Relaxed structures: Ag

In pure Ag, one Ag atom in 36 (site 1 of 2) was replaced by Sn or Sb. All runs used one cell of 36 atoms, in which the atoms and the lattice relaxed.

Ag (P63/mmc), relaxed in HSE12s:
{"group": "P6_3/mmc", "cell": {"a": 2.934, "c": 9.623}, "sites": [["Ag", "2a", 0, 0, 0], ["Ag", "2c", "1/3", "2/3", 0.25]]}

Sn substituting for Ag (site 1 of 2) in Ag (P63/mmc), 1 in 36, relaxed in r2SCAN:
{"group": "P-3m1", "cell": {"a": 8.738, "c": 9.501}, "sites": [["Ag", "1b", 0, 0, 0.5], ["Ag", "2d", "1/3", "2/3", 0.4985], ["Ag", "2d", "1/3", "2/3", 0.9997], ["Ag", "6g", 0, 0.3367, 0], ["Ag", "6h", 0, 0.3335, 0.5], ["Ag", "6i", 0.1108, 0.5554, 0.2504], ["Ag", "6i", 0.1124, 0.2249, 0.2532], ["Ag", "6i", 0.2227, 0.4455, 0.7484], ["Sn", "1a", 0, 0, 0]]}

Sn substituting for Ag (site 1 of 2) in Ag (P63/mmc), 1 in 36, relaxed in PBEsol:
{"group": "P-3m1", "cell": {"a": 8.622, "c": 9.401}, "sites": [["Ag", "1b", 0, 0, 0.5], ["Ag", "2d", "1/3", "2/3", 0.4989], ["Ag", "2d", "1/3", "2/3", 0.9997], ["Ag", "6g", 0, 0.3362, 0], ["Ag", "6h", 0, 0.3337, 0.5], ["Ag", "6i", 0.111, 0.5555, 0.2502], ["Ag", "6i", 0.1123, 0.2245, 0.253], ["Ag", "6i", 0.2226, 0.4451, 0.7489], ["Sn", "1a", 0, 0, 0]]}

Sn substituting for Ag (site 1 of 2) in Ag (P63/mmc), 1 in 36, relaxed in r2SCAN+SOC:
{"group": "P-3m1", "cell": {"a": 8.732, "c": 9.501}, "sites": [["Ag", "1b", 0, 0, 0.5], ["Ag", "2d", "1/3", "2/3", 0.4985], ["Ag", "2d", "1/3", "2/3", 0], ["Ag", "6g", 0, 0.3367, 0], ["Ag", "6h", 0, 0.3335, 0.5], ["Ag", "6i", 0.1108, 0.5554, 0.2504], ["Ag", "6i", 0.1124, 0.2249, 0.2531], ["Ag", "6i", 0.2227, 0.4455, 0.7485], ["Sn", "1a", 0, 0, 0]]}

Sn substituting for Ag (site 1 of 2) in Ag (P63/mmc), 1 in 36, relaxed in HSE06:
{"group": "P-3m1", "cell": {"a": 8.808, "c": 9.574}, "sites": [["Ag", "1b", 0, 0, 0.5], ["Ag", "2d", "1/3", "2/3", 0.4984], ["Ag", "2d", "1/3", "2/3", 0.9998], ["Ag", "6g", 0, 0.3363, 0], ["Ag", "6h", 0, 0.3332, 0.5], ["Ag", "6i", 0.1107, 0.5553, 0.2504], ["Ag", "6i", 0.1122, 0.2244, 0.2526], ["Ag", "6i", 0.2227, 0.4455, 0.7484], ["Sn", "1a", 0, 0, 0]]}

Sb substituting for Ag (site 1 of 2) in Ag (P63/mmc), 1 in 36, relaxed in r2SCAN:
{"group": "P-3m1", "cell": {"a": 8.746, "c": 9.519}, "sites": [["Ag", "1b", 0, 0, 0.5], ["Ag", "2d", "1/3", "2/3", 0.4979], ["Ag", "2d", "1/3", "2/3", 0.9995], ["Ag", "6g", 0, 0.3382, 0], ["Ag", "6h", 0, 0.3333, 0.5], ["Ag", "6i", 0.1108, 0.5554, 0.2508], ["Ag", "6i", 0.113, 0.2259, 0.2546], ["Ag", "6i", 0.2231, 0.4461, 0.7479], ["Sb", "1a", 0, 0, 0]]}

Sb substituting for Ag (site 1 of 2) in Ag (P63/mmc), 1 in 36, relaxed in PBEsol:
{"group": "P-3m1", "cell": {"a": 8.631, "c": 9.402}, "sites": [["Ag", "1b", 0, 0, 0.5], ["Ag", "2d", "1/3", "2/3", 0.4982], ["Ag", "2d", "1/3", "2/3", 0.9992], ["Ag", "6g", 0, 0.3372, 0], ["Ag", "6h", 0, 0.3336, 0.5], ["Ag", "6i", 0.1109, 0.5555, 0.2505], ["Ag", "6i", 0.1126, 0.2253, 0.2543], ["Ag", "6i", 0.2228, 0.4456, 0.7483], ["Sb", "1a", 0, 0, 0]]}

Sb substituting for Ag (site 1 of 2) in Ag (P63/mmc), 1 in 36, relaxed in r2SCAN+SOC:
{"group": "P-3m1", "cell": {"a": 8.741, "c": 9.515}, "sites": [["Ag", "1b", 0, 0, 0.5], ["Ag", "2d", "1/3", "2/3", 0.4979], ["Ag", "2d", "1/3", "2/3", 0.9996], ["Ag", "6g", 0, 0.3382, 0], ["Ag", "6h", 0, 0.3334, 0.5], ["Ag", "6i", 0.1107, 0.5553, 0.2508], ["Ag", "6i", 0.113, 0.226, 0.2546], ["Ag", "6i", 0.223, 0.4461, 0.7479], ["Sb", "1a", 0, 0, 0]]}

Sb substituting for Ag (site 1 of 2) in Ag (P63/mmc), 1 in 36, relaxed in HSE06:
{"group": "P-3m1", "cell": {"a": 8.816, "c": 9.586}, "sites": [["Ag", "1b", 0, 0, 0.5], ["Ag", "2d", "1/3", "2/3", 0.4978], ["Ag", "2d", "1/3", "2/3", 0.9998], ["Ag", "6g", 0, 0.3376, 0], ["Ag", "6h", 0, 0.3329, 0.5], ["Ag", "6i", 0.1107, 0.5554, 0.2508], ["Ag", "6i", 0.1126, 0.2252, 0.2535], ["Ag", "6i", 0.2232, 0.4463, 0.7478], ["Sb", "1a", 0, 0, 0]]}

Sb substituting for Ag (site 1 of 2) in Ag (P63/mmc), 1 in 36, relaxed in HSE12s:
{"group": "P-3m1", "cell": {"a": 8.842, "c": 9.609}, "sites": [["Ag", "1b", 0, 0, 0.5], ["Ag", "2d", "1/3", "2/3", 0.4978], ["Ag", "2d", "1/3", "2/3", 0.9999], ["Ag", "6g", 0, 0.3376, 0], ["Ag", "6h", 0, 0.3328, 0.5], ["Ag", "6i", 0.1107, 0.5553, 0.2509], ["Ag", "6i", 0.1126, 0.2253, 0.2534], ["Ag", "6i", 0.2233, 0.4465, 0.7477], ["Sb", "1a", 0, 0, 0]]}
